MgScPt4Ga2 (Amm2)

MgScPt4Ga2 was built from MgScPt4Si2 (Amm2) by replacing Si by Ga.

VASP relaxed the cell in r2SCAN, with PBE PAW potentials (Mg, Sc_sv, Ga_d, Pt), a 500 eV cutoff, Gaussian smearing of 0.1 eV. A copy was also relaxed with PBEsol (VASP) and the machine-learned potential PET-OMAD-S.

Computing times, on virtual CPUs of a shared Intel Xeon server
Method | k-points | One run
r2SCAN (VASP) | 5×10×10 | not given
r2SCAN (GPAW) | 5×10×10 | 5.1 min on 8 CPUs
PBEsol (VASP) | 5×10×10 | not given
LAK (VASP) | 5×10×10 | not given
MGGAC (VASP) | 5×10×10 | not given
PET-OMAD-S | n/a | under 1 s on 1 CPU
One run is the wall time to compute the 8-atom cell from scratch, at fixed geometry with those k-points, plus any analysis of its bands, orbitals and charges, which differs between methods.

The density of states is a broadened average over interpolated bands, and can be 20% or more from the value at the Fermi level itself.

The crystal is orthorhombic (Amm2). Its primitive cell in fractional coordinates:
a, b, c = 7.136, 5.67, 5.67 Å; α, β, γ = 34.72°, 90°, 90°
Mg 0.5 0.0722 0.0722
Ga 0 0.2861 0.2861
Ga 0.5 0.7991 0.7991
Sc 0 0.0113 0.0113
Pt 0.2062 0.6699 0.6699
Pt 0.7938 0.6699 0.6699
Pt 0.2938 0.4164 0.4164
Pt 0.7062 0.4164 0.4164

Formation energy (eV/atom): r2SCAN gives −0.922, PBEsol gives −0.847, PET-OMAD-S gives −0.846
Volume per atom (Å³): r2SCAN gives 16.33, PBEsol gives 15.97, PET-OMAD-S gives 15.93
Bulk modulus (GPa): PET-OMAD-S gives 135
Density of states at E_F (states/eV per atom): r2SCAN gives 0.32, PBEsol gives 0.35

It has no band gap in r2SCAN.

At 0 K, PET-OMAD-S finds no imaginary vibration in a supercell of 64 atoms.